Fe7Pt (Fm-3m)

Fe7Pt was derived from Co (Fm-3m) by replacing 12.5% of the Co by Pt in an ordered pattern, then replacing Co by Fe.

Method
VASP relaxed the cell in r2SCAN, with PBE PAW potentials (Fe, Pt), a 500 eV cutoff, Gaussian smearing of 0.1 eV. That geometry also served for PBEsol+SOC (VASP). A copy was also relaxed with PBEsol (VASP) and the machine-learned potential SevenNet-l3i5.

Computing times, on virtual CPUs of a shared Intel Xeon server
Method | k-points | One run
r2SCAN (VASP) | 9×9×9 | not given
PBEsol (VASP) | 9×9×9 | not given
PBEsol+SOC (VASP) | 9×9×9 | not given
TM (VASP) | 9×9×9 | not given
SevenNet-l3i5 | n/a | under 1 s on 1 CPU
PBEsol+DMFT (w2dynamics) | 12×12×12 | 9.4 min on 8 CPUs
One run is the wall time to compute the 8-atom cell from scratch, at fixed geometry with those k-points, plus any analysis of its bands, orbitals and charges, which differs between methods. DMFT's k-points and times are for primitive cells, which can have fewer atoms, and one run covers its bands and all the iterations of its loop.

A machine-learned potential finds that this structure, once disturbed, distorts and gains at least 90 meV per atom. r2SCAN tends to overstate a metal's moments. The density of states is a broadened average over interpolated bands, and can be 20% or more from the value at the Fermi level itself. Bulk Fe7Pt was computed with parallel spins. At its relaxed geometry under PBEsol, the lower of two antiparallel starts ends within 15 meV per magnetic atom, so the true order is left open.

Structure
The crystal is cubic, Fm-3m (No. 225), with a = 7.398 Å. Its sites are Pt 4a (0, 0, 0); Fe 24d (0, 1/4, 1/4), 4b (0, 0, 1/2).

Stability
At 0 K, r2SCAN finds it unstable against strain.

Properties
Property | r2SCAN | PBEsol | PBEsol+SOC | SevenNet-l3i5
Formation energy (eV/atom) | −0.009 | 0.093 | n/a | −0.027
Spin moment per atom (μB) | 2.56 | 2.31 | 2.35 | n/a
Volume per atom (Å³) | 12.65 | 12.01 | n/a | 12.32
Density of states at E_F (states/eV per atom) | 0.90 | 1.26 | 1.14 | n/a

It has no band gap in r2SCAN, and the states at the Fermi level are mainly Fe d. LDA in the program GPAW has no result, as it didn't converge within the allowed steps. Dynamical mean-field theory (PBEsol+DMFT in w2dynamics; U = 6.6 eV and J = 0.82 eV on Fe d) describes the paramagnet at 600 K. Such results depend on U and J. The paramagnet is a metal whose quasiparticles are damped, so its mass enhancement is rough. It has a mass enhancement of 4.7 and unscreened d moments of up to 2.1 μB.